Relaxed structures: SiGe

In SiGe, one Si atom in 18 (site 2 of 6) was replaced by B or Ga. All runs used one cell of 36 atoms, in which the atoms and the lattice relaxed.

B substituting for Si (site 2 of 6) in SiGe (Cm), 1 in 18, relaxed in LDA (GPAW):
36
Lattice="2.5551 0 -8.8514 -7.1939 -5.7657 0.008 -7.1939 5.7657 0.008" pbc="T T T"
Ge -1.115 -1.922 -8.193
Ge -8.274 -0.047 -8.229
Ge -1.08 1.969 -8.237
Si -4.529 -3.835 -7.706
Si -4.529 -0.009 -7.706
Si -4.508 3.844 -7.662
Ge -3.273 -1.922 -7.089
Ge -10.435 -0.004 -7.091
Ge -3.241 1.926 -7.099
Si -6.577 -3.826 -6.561
Si -6.577 -0.018 -6.561
Si -6.571 3.844 -6.573
Ge 0.401 0.003 -5.214
Ge -6.793 1.918 -5.206
Ge -6.847 -1.922 -5.146
Ge -2.924 -1.922 -4.701
Ge -10.099 -0.039 -4.666
Ge -2.905 1.961 -4.674
Si -1.697 0.006 -4.087
Si -8.891 1.916 -4.079
Si -8.864 -1.922 -3.816
Si -5.032 -1.922 -3.624
Si -12.236 0.014 -3.601
Si -5.042 1.908 -3.609
Ge -5.302 -3.824 -2.24
Ge -5.302 -0.02 -2.24
Ge -5.166 3.844 -2.241
B -8.62 -1.922 -1.793
Si -1.395 0.041 -1.787
Si -8.589 1.881 -1.779
Ge -7.526 -3.638 -1.214
Ge -7.526 -0.206 -1.214
Ge -7.352 3.844 -1.159
Si -10.422 -1.922 -0.823
Si -3.478 0.002 -0.713
Si -10.672 1.919 -0.705

Ga substituting for Si (site 2 of 6) in SiGe (Cm), 1 in 18, relaxed in LDA (GPAW):
36
Lattice="2.5829 0 -8.9374 -7.2605 -5.8232 0.0114 -7.2605 5.8232 0.0114" pbc="T T T"
Ge -1.119 -1.941 -8.276
Ge -1.145 1.947 -8.261
Ge -8.406 -0.006 -8.249
Si -4.553 -3.889 -7.747
Si -4.553 0.007 -7.747
Si -4.553 3.882 -7.731
Ge -3.3 -1.941 -7.154
Ge -10.567 0.011 -7.127
Ge -3.307 1.93 -7.138
Si -6.63 -3.884 -6.647
Si -6.63 0.002 -6.647
Si -6.636 3.882 -6.628
Ge -6.843 -1.941 -5.28
Ge 0.413 0.005 -5.265
Ge -6.847 1.936 -5.253
Ge -2.952 -1.941 -4.738
Ge -10.208 -0.013 -4.73
Ge -2.948 1.954 -4.742
Si -8.949 -1.941 -4.156
Si -1.708 0.007 -4.124
Si -8.968 1.934 -4.113
Si -5.09 -1.941 -3.649
Si -12.337 -0.011 -3.636
Si -5.077 1.952 -3.647
Ge -5.27 -3.895 -2.281
Ge -5.27 0.013 -2.281
Ge -5.302 3.882 -2.263
Ga -8.698 -1.941 -1.797
Si -1.41 0.01 -1.802
Si -8.671 1.931 -1.79
Ge -7.428 -3.887 -1.165
Ge -7.428 0.005 -1.165
Ge -7.473 3.882 -1.162
Si -10.789 -1.941 -0.674
Si -3.488 0.011 -0.704
Si -10.748 1.93 -0.692
